Relaxed structures: SnSiGe2

Films of SnSiGe2 with (11-20) faces were cut to different thicknesses. Hydrogen caps every broken bond. The in-plane lattice was held at the bulk's, and all atoms relaxed.

The (11-20) surface of SnSiGe2 (P3m1), 4.2 Å film, hydrogen-capped, relaxed in PBE (GPAW):
16
Lattice="6.8897 0 0 0 7.1987 0 0 0 17.8686" pbc="T T F"
H 3.875 6.919 6.433
H 3.742 2.767 6.642
H 0.339 3.041 6.731
H 0.646 6.589 6.725
Sn 4.319 6.023 7.848
Ge 3.298 3.6 7.891
Si 0.882 3.652 7.995
Ge 0.075 5.932 8.029
Ge 0.075 2.333 9.84
Si 0.882 0.053 9.873
Ge 3.298 0.001 9.978
Sn 4.319 2.424 10.021
H 0.646 2.99 11.144
H 0.339 6.64 11.137
H 3.742 6.366 11.227
H 3.875 3.32 11.436

The (11-20) surface of SnSiGe2 (P3m1), 6.2 Å film, hydrogen-capped, relaxed in PBE (GPAW):
20
Lattice="6.8897 0 0 0 7.1987 0 0 0 19.9467" pbc="T T F"
H 3.918 6.947 6.406
H 3.686 2.761 6.566
H 0.288 3.036 6.809
H 0.689 6.579 6.768
Ge 3.296 3.597 7.832
Sn 4.327 6.018 7.814
Si 0.879 3.644 8.055
Ge 0.088 5.947 8.074
Si 0.885 0.028 9.973
Ge 0.105 2.368 9.973
Sn 4.309 2.419 9.973
Ge 3.324 7.172 9.973
Si 0.879 3.644 11.892
Ge 0.088 5.947 11.873
Ge 3.296 3.597 12.115
Sn 4.327 6.018 12.133
H 0.288 3.036 13.138
H 0.689 6.579 13.179
H 3.686 2.761 13.381
H 3.918 6.947 13.541

The (11-20) surface of SnSiGe2 (P3m1), 8.3 Å film, hydrogen-capped, relaxed in PBE (GPAW):
24
Lattice="6.8897 0 0 0 7.1987 0 0 0 22.0248" pbc="T T F"
H 3.964 6.933 6.339
H 3.645 2.752 6.535
H 0.719 6.588 6.828
H 0.261 3.036 6.862
Ge 3.291 3.599 7.805
Sn 4.327 6.017 7.768
Si 0.88 3.648 8.093
Ge 0.08 5.949 8.114
Sn 4.312 2.419 9.944
Ge 3.319 7.179 9.921
Si 0.876 0.019 10.026
Ge 0.114 2.383 10.026
Si 0.876 3.618 11.999
Ge 0.114 5.982 11.999
Ge 3.319 3.58 12.104
Sn 4.312 6.019 12.081
Si 0.88 0.049 13.932
Ge 0.08 2.35 13.91
Ge 3.291 0 14.22
Sn 4.327 2.417 14.257
H 0.719 2.988 15.197
H 0.261 6.635 15.163
H 3.645 6.351 15.49
H 3.964 3.334 15.685
